CaNTe3 (R-3)

CaNTe3 was built from CaNSe3 (R-3; itself made from MgPSe3 by substitution) by replacing Se by Te.

The geometry is from PBE+D3(BJ) (420 eV cutoff) under symmetry constraints.

Computing times, on virtual CPUs of a shared Intel Xeon (Granite Rapids) server
Method | k-points | One run
PBE+D3(BJ) | 6×6×6 | 40 s on 1 CPU
r2SCAN | 6×6×6 | 3.6 min on 1 CPU
HSE06+D3(BJ)-ATM | 3×3×3 | 2.7 min on 2 CPUs
One run is the wall time to compute the 10-atom cell from scratch, at fixed geometry with those k-points, plus any analysis of its bands, orbitals and charges, which differs between methods.

A machine-learned potential finds that this structure, once disturbed, distorts and gains at least 126 meV per atom. The density of states is a broadened average over interpolated bands, and can be 20% or more from the value at the Fermi level itself.

The crystal is trigonal, R-3 (No. 148, hexagonal axes), with a = 6.734 Å, c = 21.182 Å. Its sites are N 6c (0, 0, 0.4242); Ca 6c (0, 0, 0.1994); Te 18f (0.2367, 0.3233, 0.0777).

Formation energy (eV/atom): PBE+D3(BJ) gives −0.126
Volume per atom (Å³): PBE+D3(BJ) gives 27.73
Density of states at E_F (states/eV per atom): PBE+D3(BJ) gives 0.26

It has no band gap in PBE+D3(BJ), and the states at the Fermi level are mainly Te p and N p.